Tetragonal SrZrPd2 from first principles

The starting structure is a calculated one from the Alexandria database (agm001148488).

How was it computed?
Structure relaxed by r2SCAN in our DFT code. Also run on that structure: the hybrid HSE06 (our DFT code). Relaxed separately: PBEsol (our DFT code) and the machine-learned potential MACE-MPA-0.

Computing times, on virtual CPUs of a shared AMD EPYC server
Method | k-points | One run
r2SCAN (our DFT code) | 11×11×5 | 35 s on 1 CPU
r2SCAN (GPAW) | 11×11×5 | not given
PBEsol (our DFT code) | 11×11×5 | 15 s on 1 CPU
mBEEF (VASP) | 11×11×5 | not given
r2SCAN+SOC (our DFT code) | 11×11×5 | 78 s on 1 CPU
HSE06 (our DFT code) | 10×10×5 | 54 s on 4 CPUs
HISS (our DFT code) | 10×10×5 | 62 s on 4 CPUs
MACE-MPA-0 | n/a | under 1 s on 1 CPU
PBEsol+DMFT (w2dynamics) | 10×10×6 | not given
One run is the wall time to compute the 4-atom cell from scratch, at fixed geometry with those k-points, plus any analysis of its bands, orbitals and charges, which differs between methods. DMFT's k-points and times are for primitive cells, which can have fewer atoms, and one run covers its bands and all the iterations of its loop.

The Fermi velocity is from interpolated bands, which at times puts it 10 to 20% too low. HSE06 tends to make a metal's bands too wide and its moments too large, so a GGA is often nearer to measurement. The density of states is a broadened average over interpolated bands, and can be 20% or more from the value at the Fermi level itself.

What does the calculation predict?
Formation energy (eV/atom): r2SCAN gives −0.627, PBEsol gives −0.595, MACE-MPA-0 gives −0.601
Volume per atom (Å³): r2SCAN gives 22.06, PBEsol gives 21.40, MACE-MPA-0 gives 22.44
Bulk modulus (GPa): PBEsol gives 81, MACE-MPA-0 gives 65
Density of states at E_F (states/eV per atom): r2SCAN gives 0.59, HSE06 gives 0.55, PBEsol gives 0.62
Shear modulus (GPa): PBEsol gives 31, MACE-MPA-0 gives 30
Debye temperature from elasticity (K): PBEsol gives 243, MACE-MPA-0 gives 239
Highest phonon at Γ (cm⁻¹): PBEsol gives 181, MACE-MPA-0 gives 147
Mean Fermi velocity (10⁵ m/s): r2SCAN gives 4.3, HSE06 gives 4.7, PBEsol gives 4.1

It has no band gap in r2SCAN. It has none in HSE06 or HISS either. Dynamical mean-field theory (PBEsol+DMFT in w2dynamics; U = 5.1 eV and J = 0.7 eV on Pd d) describes the paramagnet at 600 K. Such results depend on U and J. The paramagnet is a Fermi liquid. It has a mass enhancement of 1.0 and no large unscreened d moment.

What is known of its stability?
At 0 K, PBEsol finds no imaginary vibration at the zone centre.

Where are the atoms?
The crystal is tetragonal, P4/mmm (No. 123), with a = 3.441 Å, c = 7.454 Å. Its sites are Sr 1a (0, 0, 0); Zr 1b (0, 0, 1/2); Pd 2h (1/2, 1/2, 0.309).